Relaxed structures: K2Ag2GeS4

In K2Ag2GeS4, one K atom in 8 was replaced by Rb or Ba. All runs used one cell of 36 atoms, in which the atoms and the lattice relaxed.

K2Ag2GeS4 (Fddd), relaxed in r2SCAN (our DFT code):
{"group": "Fddd", "origin": 2, "cell": {"a": 6.378, "b": 13.378, "c": 21.075}, "sites": [["Ag", "16g", 0.125, 0.125, 0.0517], ["Ge", "8b", 0.125, 0.125, 0.625], ["K", "16g", 0.125, 0.125, 0.4377], ["S", "32h", 0.0667, 0.273, 0.9357]]}

K2Ag2GeS4 (Fddd), relaxed in r2SCAN+SOC (our DFT code):
{"group": "Fddd", "origin": 2, "cell": {"a": 6.376, "b": 13.377, "c": 21.079}, "sites": [["Ag", "16g", 0.125, 0.125, 0.0517], ["Ge", "8b", 0.125, 0.125, 0.625], ["K", "16g", 0.125, 0.125, 0.4377], ["S", "32h", 0.0668, 0.273, 0.9357]]}

K2Ag2GeS4 (Fddd), relaxed in r2SCANh (our DFT code):
{"group": "Fddd", "origin": 2, "cell": {"a": 6.381, "b": 13.386, "c": 21.061}, "sites": [["Ag", "16g", 0.125, 0.125, 0.5512], ["Ge", "8a", 0.125, 0.125, 0.125], ["K", "16g", 0.125, 0.125, 0.3124], ["S", "32h", 0.0663, 0.2736, 0.4355]]}

K2Ag2GeS4 (Fddd), relaxed in optB88-vdW (CP2K):
{"group": "Fddd", "origin": 2, "cell": {"a": 6.424, "b": 13.324, "c": 21.14}, "sites": [["Ag", "16g", 0.125, 0.125, 0.5507], ["Ge", "8a", 0.125, 0.125, 0.125], ["K", "16g", 0.125, 0.125, 0.3119], ["S", "32h", 0.0661, 0.2695, 0.4362]]}

Rb substituting for K in K2Ag2GeS4 (Fddd), 1 in 8, relaxed in r2SCAN (our DFT code):
36
Lattice="-0.0375 -6.375 0.0001 -6.692 3.1476 0.0171 -0.0541 0 -21.2075" pbc="T T T"
Ag -1.743 -2.401 -20.168
S -0.382 -4.369 -19.884
S -3.103 -0.432 -19.877
K -5.07 2.361 -19.923
Ge -1.721 0.787 -18.612
S -3.118 -4.348 -17.342
S -0.354 -0.453 -17.349
K -5.082 -0.827 -17.219
Ag -1.735 -2.401 -17.103
Ag -5.057 2.361 -14.725
Rb -1.71 0.787 -14.572
S -3.734 -2.058 -14.494
S -6.416 0.405 -14.487
Ge -5.071 -0.827 -13.188
K -1.722 -2.401 -11.878
S -6.427 -2.034 -11.884
S -3.709 0.38 -11.891
Ag -5.049 2.361 -11.634
Ag -1.697 0.787 -9.462
S -3.088 -3.616 -9.204
S -0.343 -1.185 -9.211
K -5.061 -0.827 -9.23
Ge -1.712 -2.401 -7.929
S -0.353 -3.629 -6.65
S -3.065 -1.172 -6.643
K -5.036 2.361 -6.603
Ag -1.689 0.787 -6.371
Ag -5.049 -0.827 -4.204
K -1.702 -2.401 -3.977
S -6.424 -2.785 -3.928
S -3.672 1.131 -3.935
Ge -5.026 2.361 -2.652
S -3.686 -2.798 -1.379
S -6.397 1.144 -1.372
K -1.676 0.787 -1.336
Ag -5.041 -0.827 -1.111

Rb substituting for K in K2Ag2GeS4 (Fddd), 1 in 8, relaxed in PBEsol (our DFT code):
36
Lattice="-0.0278 -6.2973 0.0001 -6.6181 3.1191 0.0169 -0.0532 0 -20.8234" pbc="T T T"
Ag -1.719 -2.369 -19.84
S -0.349 -4.292 -19.55
K -5.014 2.339 -19.552
S -3.088 -0.446 -19.543
Ge -1.701 0.78 -18.271
S -3.097 -4.276 -16.995
S -0.327 -0.462 -17.003
K -5.021 -0.809 -16.912
Ag -1.711 -2.369 -16.768
Ag -5.001 2.339 -14.489
S -3.664 -2.042 -14.265
S -6.364 0.423 -14.258
Rb -1.691 0.78 -14.301
Ge -5.011 -0.809 -12.953
K -1.698 -2.369 -11.674
S -6.371 -2.023 -11.64
S -3.644 0.404 -11.647
Ag -4.993 2.339 -11.387
Ag -1.678 0.78 -9.326
S -3.069 -3.591 -9.068
S -0.314 -1.147 -9.075
K -5.001 -0.809 -9.056
Ge -1.688 -2.369 -7.785
S -0.32 -3.6 -6.499
S -3.05 -1.137 -6.492
K -4.98 2.339 -6.49
Ag -1.67 0.78 -6.219
Ag -4.988 -0.809 -4.164
S -6.367 -2.726 -3.886
K -1.678 -2.369 -3.897
S -3.607 1.107 -3.893
Ge -4.97 2.339 -2.603
S -3.615 -2.735 -1.322
K -1.658 0.78 -1.318
S -6.346 1.116 -1.316
Ag -4.98 -0.809 -1.054

Rb substituting for K in K2Ag2GeS4 (Fddd), 1 in 8, relaxed in r2SCAN+SOC (our DFT code):
36
Lattice="-0.0373 -6.3731 0.0001 -6.6917 3.1469 0.0171 -0.0541 0 -21.2129" pbc="T T T"
Ag -1.743 -2.4 -20.172
S -0.382 -4.368 -19.889
S -3.102 -0.432 -19.882
K -5.07 2.36 -19.928
Ge -1.72 0.787 -18.617
S -0.354 -0.453 -17.354
S -3.117 -4.347 -17.347
K -5.081 -0.826 -17.223
Ag -1.735 -2.4 -17.111
Ag -5.056 2.36 -14.725
Rb -1.71 0.787 -14.576
S -3.734 -2.058 -14.497
S -6.415 0.405 -14.49
Ge -5.071 -0.826 -13.191
K -1.722 -2.4 -11.881
S -6.427 -2.033 -11.887
S -3.709 0.38 -11.894
Ag -5.049 2.36 -11.638
Ag -1.697 0.787 -9.462
S -3.088 -3.616 -9.206
S -0.343 -1.184 -9.213
K -5.061 -0.826 -9.233
Ge -1.712 -2.4 -7.93
S -0.353 -3.628 -6.651
S -3.065 -1.171 -6.644
K -5.036 2.36 -6.604
Ag -1.689 0.787 -6.375
Ag -5.048 -0.826 -4.204
K -1.702 -2.4 -3.978
S -6.424 -2.784 -3.93
S -3.671 1.131 -3.937
Ge -5.026 2.36 -2.653
S -3.686 -2.796 -1.379
S -6.396 1.144 -1.372
K -1.676 0.787 -1.337
Ag -5.04 -0.826 -1.113

Rb substituting for K in K2Ag2GeS4 (Fddd), 1 in 8, relaxed in r2SCANh (our DFT code):
36
Lattice="-0.0378 -6.377 0.0001 -6.6955 3.1483 0.0171 -0.0541 0 -21.1944" pbc="T T T"
Ag -1.744 -2.401 -20.163
S -0.389 -4.374 -19.865
S -3.098 -0.429 -19.858
K -5.072 2.361 -19.909
Ge -1.721 0.787 -18.599
S -3.113 -4.353 -17.335
S -0.361 -0.45 -17.342
K -5.084 -0.827 -17.21
Ag -1.736 -2.401 -17.081
Ag -5.059 2.361 -14.729
Rb -1.711 0.787 -14.562
S -3.742 -2.056 -14.48
S -6.413 0.402 -14.473
Ge -5.074 -0.827 -13.181
K -1.723 -2.401 -11.872
S -6.424 -2.032 -11.883
S -3.718 0.377 -11.89
Ag -5.051 2.361 -11.619
Ag -1.698 0.787 -9.466
S -3.083 -3.615 -9.193
S -0.349 -1.188 -9.2
K -5.064 -0.827 -9.225
Ge -1.713 -2.401 -7.924
S -0.359 -3.628 -6.651
S -3.06 -1.175 -6.644
K -5.038 2.361 -6.6
Ag -1.69 0.787 -6.356
Ag -5.051 -0.827 -4.213
K -1.703 -2.401 -3.973
S -6.421 -2.789 -3.921
S -3.68 1.134 -3.928
Ge -5.028 2.361 -2.651
S -3.695 -2.802 -1.383
S -6.393 1.147 -1.376
K -1.677 0.787 -1.336
Ag -5.043 -0.827 -1.1

Rb substituting for K in K2Ag2GeS4 (Fddd), 1 in 8, relaxed in HSE06 (VASP):
36
Lattice="-0.0291 -6.3886 0.0001 -6.8126 3.164 0.0174 -0.0547 0 -21.4419" pbc="T T T"
Ag -1.77 -2.403 -20.398
S -0.417 -4.376 -20.089
S -3.121 -0.431 -20.082
K -5.161 2.373 -20.148
Ge -1.751 0.791 -18.823
S -3.131 -4.361 -17.557
S -0.394 -0.445 -17.564
K -5.168 -0.821 -17.398
Ag -1.762 -2.403 -17.318
Ag -5.147 2.373 -14.863
Rb -1.741 0.791 -14.741
S -3.827 -2.051 -14.627
S -6.496 0.408 -14.62
Ge -5.158 -0.821 -13.33
K -1.748 -2.403 -11.997
S -6.504 -2.033 -12.036
S -3.806 0.39 -12.043
Ag -5.139 2.373 -11.76
Ag -1.728 0.791 -9.558
S -3.102 -3.622 -9.282
S -0.38 -1.185 -9.289
K -5.148 -0.821 -9.339
Ge -1.738 -2.403 -8.013
S -0.386 -3.632 -6.742
S -3.083 -1.175 -6.735
K -5.126 2.373 -6.667
Ag -1.72 0.791 -6.449
Ag -5.135 -0.821 -4.241
S -6.498 -2.786 -3.953
K -1.728 -2.403 -4.029
S -3.77 1.144 -3.96
Ge -5.116 2.373 -2.684
S -3.78 -2.797 -1.416
S -6.475 1.154 -1.409
K -1.707 0.791 -1.349
Ag -5.127 -0.821 -1.128

Rb substituting for K in K2Ag2GeS4 (Fddd), 1 in 8, relaxed in optB88-vdW (CP2K):
36
Lattice="-0.041 -6.4254 0.0001 -6.6627 3.1687 0.017 -0.0542 0 -21.2398" pbc="T T T"
Ag -1.738 -2.421 -20.189
K -5.048 2.377 -19.958
S -0.337 -4.411 -19.915
S -3.137 -0.43 -19.908
Ge -1.713 0.792 -18.629
S -0.304 -0.457 -17.357
S -3.157 -4.384 -17.35
K -5.062 -0.836 -17.249
Ag -1.73 -2.421 -17.056
Ag -5.035 2.377 -14.826
Rb -1.703 0.792 -14.595
S -3.673 -2.076 -14.54
S -6.436 0.403 -14.533
Ge -5.051 -0.836 -13.218
K -1.717 -2.421 -11.896
S -6.446 -2.044 -11.894
S -3.65 0.372 -11.901
Ag -5.027 2.377 -11.656
Ag -1.69 0.792 -9.497
K -5.041 -0.836 -9.254
S -3.124 -3.641 -9.235
S -0.295 -1.201 -9.242
Ge -1.706 -2.421 -7.945
S -0.307 -3.654 -6.652
S -3.099 -1.187 -6.645
K -5.014 2.377 -6.609
Ag -1.682 0.792 -6.363
Ag -5.028 -0.836 -4.23
K -1.696 -2.421 -3.988
S -3.609 1.141 -3.95
S -6.446 -2.814 -3.943
Ge -5.004 2.377 -2.653
S -3.626 -2.828 -1.365
S -6.416 1.155 -1.358
K -1.669 0.792 -1.326
Ag -5.02 -0.836 -1.084

Ba substituting for K in K2Ag2GeS4 (Fddd), 1 in 8, relaxed in r2SCAN (our DFT code):
36
Lattice="0.0337 -6.3247 -0.0001 -6.683 3.1977 0.0171 -0.0546 0 -21.3867" pbc="T T T"
Ag -1.706 -2.363 -20.376
S -0.232 -4.241 -20.095
S -3.178 -0.485 -20.087
K -5.064 2.398 -20.104
Ge -1.719 0.799 -18.786
K -5.04 -0.764 -17.434
S -3.119 -4.293 -17.291
Ag -1.698 -2.363 -17.258
S -0.277 -0.433 -17.298
Ag -5.052 2.398 -15.429
Ba -1.708 0.799 -14.765
S -3.646 -1.962 -14.595
S -6.419 0.434 -14.588
Ge -5.029 -0.764 -13.331
S -6.405 -1.996 -12.064
S -3.648 0.468 -12.071
K -1.684 -2.363 -11.895
Ag -5.042 2.398 -11.71
Ag -1.695 0.799 -9.449
S -3.049 -3.579 -9.288
S -0.306 -1.147 -9.295
K -5.019 -0.764 -9.311
Ge -1.674 -2.363 -7.995
S -0.298 -3.574 -6.735
S -3.044 -1.152 -6.728
K -5.029 2.398 -6.615
Ag -1.687 0.799 -6.328
Ag -5.006 -0.764 -4.102
S -6.372 -2.717 -3.975
K -1.664 -2.363 -4.019
S -3.639 1.189 -3.982
Ge -5.019 2.398 -2.689
S -3.629 -2.698 -1.43
K -1.674 0.799 -1.356
S -6.37 1.17 -1.423
Ag -4.997 -0.764 -0.755

Ba substituting for K in K2Ag2GeS4 (Fddd), 1 in 8, relaxed in PBEsol (our DFT code):
36
Lattice="0.0295 -6.2352 -0.0001 -6.5954 3.1485 0.0168 -0.0538 0 -21.0688" pbc="T T T"
Ag -1.685 -2.33 -20.087
S -0.199 -4.156 -19.816
S -3.17 -0.505 -19.808
K -4.997 2.361 -19.808
Ge -1.696 0.787 -18.511
K -4.976 -0.756 -17.163
S -3.095 -4.221 -17.014
Ag -1.677 -2.33 -16.956
S -0.261 -0.44 -17.021
Ag -4.985 2.361 -15.176
Ba -1.686 0.787 -14.537
S -3.581 -1.958 -14.402
S -6.357 0.445 -14.395
Ge -4.965 -0.756 -13.123
S -6.35 -1.994 -11.855
S -3.575 0.482 -11.863
K -1.664 -2.33 -11.733
Ag -4.976 2.361 -11.396
Ag -1.673 0.787 -9.361
S -3.042 -3.551 -9.184
S -0.273 -1.11 -9.191
K -4.955 -0.756 -9.179
Ge -1.654 -2.33 -7.883
S -0.271 -3.545 -6.617
S -3.031 -1.116 -6.61
K -4.963 2.361 -6.531
Ag -1.665 0.787 -6.2
Ag -4.942 -0.756 -4.121
S -6.321 -2.659 -3.957
K -1.644 -2.33 -3.966
S -3.563 1.147 -3.964
Ge -4.953 2.361 -2.666
S -3.563 -2.642 -1.399
S -6.307 1.129 -1.392
K -1.652 0.787 -1.339
Ag -4.934 -0.756 -0.71

Ba substituting for K in K2Ag2GeS4 (Fddd), 1 in 8, relaxed in r2SCAN+SOC (our DFT code):
36
Lattice="0.0344 -6.3225 -0.0001 -6.6828 3.1973 0.0171 -0.0546 0 -21.3905" pbc="T T T"
Ag -1.706 -2.362 -20.375
S -0.232 -4.239 -20.099
S -3.177 -0.484 -20.092
K -5.063 2.398 -20.108
Ge -1.719 0.799 -18.789
K -5.039 -0.763 -17.438
S -3.12 -4.29 -17.294
Ag -1.698 -2.362 -17.261
S -0.276 -0.434 -17.301
Ag -5.052 2.398 -15.433
Ba -1.708 0.799 -14.768
S -3.646 -1.961 -14.598
S -6.419 0.434 -14.591
Ge -5.029 -0.763 -13.334
S -6.404 -1.996 -12.066
S -3.648 0.469 -12.073
K -1.684 -2.362 -11.897
Ag -5.042 2.398 -11.715
Ag -1.695 0.799 -9.449
S -3.048 -3.578 -9.289
S -0.306 -1.146 -9.296
K -5.019 -0.763 -9.313
Ge -1.674 -2.362 -7.995
S -0.298 -3.573 -6.736
S -3.044 -1.151 -6.729
K -5.029 2.398 -6.615
Ag -1.687 0.799 -6.33
Ag -5.005 -0.763 -4.104
S -6.372 -2.715 -3.976
K -1.664 -2.362 -4.019
S -3.639 1.188 -3.983
Ge -5.019 2.398 -2.689
S -3.628 -2.697 -1.43
K -1.674 0.799 -1.356
S -6.369 1.17 -1.423
Ag -4.997 -0.763 -0.759

Ba substituting for K in K2Ag2GeS4 (Fddd), 1 in 8, relaxed in HSE06 (VASP):
36
Lattice="0.0675 -6.3584 -0.0002 -6.7804 3.25 0.0173 -0.055 0 -21.5453" pbc="T T T"
Ag -1.714 -2.367 -20.542
K -5.137 2.437 -20.255
S -0.237 -4.246 -20.207
S -3.189 -0.488 -20.199
Ge -1.743 0.812 -18.906
K -5.096 -0.742 -17.575
S -3.096 -4.32 -17.404
S -0.316 -0.413 -17.411
Ag -1.706 -2.367 -17.349
Ag -5.125 2.437 -15.59
Ba -1.733 0.812 -14.891
S -3.697 -1.934 -14.719
S -6.481 0.451 -14.712
Ge -5.086 -0.742 -13.475
S -6.443 -1.983 -12.213
S -3.723 0.5 -12.22
K -1.692 -2.367 -11.979
Ag -5.116 2.437 -11.954
Ag -1.719 0.812 -9.514
S -0.337 -1.141 -9.353
K -5.076 -0.742 -9.383
S -3.034 -3.593 -9.346
Ge -1.682 -2.367 -8.059
S -0.313 -3.577 -6.806
S -3.045 -1.156 -6.799
K -5.102 2.437 -6.637
Ag -1.711 0.812 -6.393
S -6.405 -2.715 -3.965
K -1.672 -2.367 -4.042
Ag -5.062 -0.742 -4.041
S -3.719 1.231 -3.972
Ge -5.092 2.437 -2.686
S -3.688 -2.674 -1.437
K -1.699 0.812 -1.359
S -6.423 1.191 -1.43
Ag -5.053 -0.742 -0.68

Ba substituting for K in K2Ag2GeS4 (Fddd), 1 in 8, relaxed in optB88-vdW (CP2K):
36
Lattice="0.0103 -6.3738 0 -6.6759 3.1979 0.017 -0.0548 0 -21.457" pbc="T T T"
Ag -1.716 -2.387 -20.452
S -0.197 -4.282 -20.177
S -3.234 -0.493 -20.169
K -5.058 2.398 -20.18
Ge -1.717 0.799 -18.867
K -5.046 -0.788 -17.481
S -0.234 -0.451 -17.357
S -3.182 -4.323 -17.349
Ag -1.708 -2.387 -17.295
Ag -5.046 2.398 -15.406
Ba -1.707 0.799 -14.816
S -3.616 -1.991 -14.632
S -6.462 0.414 -14.625
Ge -5.036 -0.788 -13.346
S -6.46 -2.019 -12.066
S -3.605 0.442 -12.073
K -1.694 -2.387 -11.92
Ag -5.037 2.398 -11.726
Ag -1.693 0.799 -9.522
S -3.105 -3.606 -9.324
S -0.27 -1.169 -9.331
K -5.026 -0.788 -9.336
Ge -1.684 -2.387 -8.016
S -0.269 -3.605 -6.742
S -3.093 -1.17 -6.735
K -5.024 2.398 -6.639
Ag -1.685 0.799 -6.346
Ag -5.012 -0.788 -4.175
S -6.426 -2.754 -4.006
K -1.674 -2.387 -4.04
S -3.598 1.177 -4.014
Ge -5.014 2.398 -2.706
S -3.594 -2.755 -1.435
K -1.672 0.799 -1.356
S -6.417 1.178 -1.428
Ag -5.004 -0.788 -0.831
